Cubic Li2CdF6 from first principles

Li2CdF6 was modelled from Cs2HgF6 (Fm-3m) by replacing Cs by Rb, then replacing Hg by Cd, then replacing Rb by Li.

The geometry is from r2SCAN (our DFT code, 500 eV cutoff) under symmetry constraints. Values from the hybrid HSE06 (our DFT code), the machine-learned potential PET-MAD-S 1.6 and WC (Quantum ESPRESSO) follow a separate relaxation.

Computing times, on virtual CPUs of a shared AMD EPYC server
Method | k-points | One run
r2SCAN (our DFT code) | 8×8×8 | 22 s on 1 CPU
r2SCAN (VASP) | 8×8×8 | not given
WC (Quantum ESPRESSO) | 8×8×8 | not given
MGGAC (VASP) | 8×8×8 | not given
rSCAN (VASP) | 8×8×8 | not given
HSE06 (our DFT code) | 8×8×8 | 26 s on 8 CPUs
PET-MAD-S 1.6 | n/a | under 1 s on 1 CPU
One run is the wall time to compute the 9-atom cell from scratch, at fixed geometry with those k-points, plus any analysis of its bands, orbitals and charges, which differs between methods.

A machine-learned potential finds that this structure, once disturbed, distorts and gains at least 290 meV per atom. HSE06 tends to make a metal's bands too wide and its moments too large, so a GGA is often nearer to measurement. The density of states is a broadened average over interpolated bands, and can be 20% or more from the value at the Fermi level itself. A review of the runs doubts the band gap and density of states, as a missing or small moment may come from starting with too little spin, or none.

data_Li2CdF6
_symmetry_space_group_name_H-M 'Fm-3m'
_symmetry_Int_Tables_number 225
_cell_length_a 7.773
_cell_length_b 7.773
_cell_length_c 7.773
_cell_angle_alpha 90
_cell_angle_beta 90
_cell_angle_gamma 90
loop_
_atom_site_label
_atom_site_fract_x
_atom_site_fract_y
_atom_site_fract_z
F1 0 0 0.2595
Li1 0.25 0.25 0.25
Cd1 0 0 0

Method | Formation energy (eV/atom) | Volume per atom (Å³) | Density of states at E_F (states/eV per atom) | Highest phonon at Γ (cm⁻¹)
r2SCAN | −1.759 | 13.05 | 0.71 | 530
HSE06 | −1.481 | 13.43 | 0.60 | 526
PET-MAD-S 1.6 | −1.803 | 13.10 | n/a | 526
WC | −1.595 | 13.24 | 0.73 | n/a

It has no band gap in r2SCAN, and the states at the Fermi level are mainly F p. It has none in HSE06 either. Local-orbital LDA in the program SIESTA disagrees on the volume per atom, giving 11.98 Å³.

At 0 K, r2SCAN finds it unstable, with imaginary vibration at the zone centre (down to 224i cm⁻¹).